Computed properties of RbKInSb (P-6m2)

This crystal was built from RbKNaSb (P-6m2) by replacing Na by In.

Method
Structure relaxed by r2SCAN in the program VASP. Relaxed separately: PBEsol (GPAW) and the machine-learned potential SevenNet-l3i5.

Computing times, on virtual CPUs of a shared Intel Xeon server
Method | k-points | One run
r2SCAN (VASP) | 7×7×3 | not given
r2SCAN (GPAW) | 7×7×3 | 2.1 min on 8 CPUs
PBEsol (GPAW) | 7×7×3 | 2.4 min on 2 CPUs
revTPSS (VASP) | 7×7×3 | not given
TASK (VASP) | 7×7×3 | not given
HSE06 (VASP) | 4×4×2 | not given
SevenNet-l3i5 | n/a | under 1 s on 1 CPU
One run is the wall time to compute the 8-atom cell from scratch, at fixed geometry with those k-points, plus any analysis of its bands, orbitals and charges, which differs between methods.

A machine-learned potential finds that this structure, once disturbed, distorts and gains at least 62 meV per atom. The density of states is a broadened average over interpolated bands, and can be 20% or more from the value at the Fermi level itself.

Structure
The crystal is hexagonal, P-6m2 (No. 187), with a = 5.668 Å, c = 11.306 Å. Its sites are In 1c (1/3, 2/3, 0), 1d (1/3, 2/3, 1/2); K 2g (0, 0, 0.1645); Rb 2i (2/3, 1/3, 0.3284); Sb 1e (2/3, 1/3, 0), 1b (0, 0, 1/2).

Properties
Property | Method and value
Formation energy (eV/atom) | r2SCAN gives −0.320, PBEsol gives −0.208, SevenNet-l3i5 gives −0.343
Volume per atom (Å³) | r2SCAN gives 39.31, PBEsol gives 37.50, SevenNet-l3i5 gives 40.30
Density of states at E_F (states/eV per atom) | r2SCAN gives 0.50, PBEsol gives 0.53

It has no band gap in r2SCAN, and the states at the Fermi level are mainly Sb p and In p.

Stability
At 0 K, SevenNet-l3i5 finds almost no stiffness against one strain.